Relaxed structures: CsBr

In CsBr, a fraction x of the Br atoms was replaced by I. Every composition used one cell of 8 atoms with 4 of these sites, and the atoms and the lattice relaxed.

CsBr (Pm-3m), relaxed in PBEsol+D3 (GPAW):
{"group": "Pm-3m", "cell": {"a": 4.24}, "sites": [["Br", "1b", 0.5, 0.5, 0.5], ["Cs", "1a", 0, 0, 0]]}

Cs4IBr3 (Im-3m), relaxed in MS2 (GPAW):
{"group": "Im-3m", "cell": {"a": 8.83}, "sites": [["Br", "6b", 0, 0, 0.5], ["Cs", "8c", 0.25, 0.25, 0.25], ["I", "2a", 0, 0, 0]]}

Cs4IBr3 (Im-3m), relaxed in AM05 (SIESTA):
{"group": "Im-3m", "cell": {"a": 8.781}, "sites": [["Br", "6b", 0, 0, 0.5], ["Cs", "8c", 0.25, 0.25, 0.25], ["I", "2a", 0, 0, 0]]}

Cs2IBr (P4/mmm), relaxed in PBE (VASP):
{"group": "P4/mmm", "cell": {"a": 6.425, "c": 4.551}, "sites": [["Br", "1b", 0, 0, 0.5], ["Cs", "2f", 0, 0.5, 0], ["I", "1d", 0.5, 0.5, 0.5]]}

Cs2IBr (P4/mmm), relaxed in PBEsol+D3 (GPAW):
{"group": "P4/mmm", "cell": {"a": 6.181, "c": 4.386}, "sites": [["Br", "1b", 0, 0, 0.5], ["Cs", "2f", 0, 0.5, 0], ["I", "1d", 0.5, 0.5, 0.5]]}

Cs2IBr (P4/mmm), relaxed in MS2 (GPAW):
{"group": "P4/mmm", "cell": {"a": 6.348, "c": 4.498}, "sites": [["Br", "1b", 0, 0, 0.5], ["Cs", "2f", 0, 0.5, 0], ["I", "1d", 0.5, 0.5, 0.5]]}

Cs2IBr (P4/mmm), relaxed in AM05 (SIESTA):
{"group": "P4/mmm", "cell": {"a": 6.309, "c": 4.466}, "sites": [["Br", "1b", 0, 0, 0.5], ["Cs", "2f", 0, 0.5, 0], ["I", "1d", 0.5, 0.5, 0.5]]}

Cs4I3Br (Im-3m), relaxed in MS2 (GPAW):
{"group": "Im-3m", "cell": {"a": 9.123}, "sites": [["Br", "2a", 0, 0, 0], ["Cs", "8c", 0.25, 0.25, 0.25], ["I", "6b", 0, 0, 0.5]]}

Cs4I3Br (Im-3m), relaxed in AM05 (SIESTA):
{"group": "Im-3m", "cell": {"a": 9.054}, "sites": [["Br", "2a", 0, 0, 0], ["Cs", "8c", 0.25, 0.25, 0.25], ["I", "6b", 0, 0, 0.5]]}

CsI (Pm-3m), relaxed in PBEsol+D3 (GPAW):
{"group": "Pm-3m", "cell": {"a": 4.493}, "sites": [["Cs", "1a", 0, 0, 0], ["I", "1b", 0.5, 0.5, 0.5]]}

CsI (Pm-3m), relaxed in MS2 (GPAW):
{"group": "Pm-3m", "cell": {"a": 4.624}, "sites": [["Cs", "1a", 0, 0, 0], ["I", "1b", 0.5, 0.5, 0.5]]}
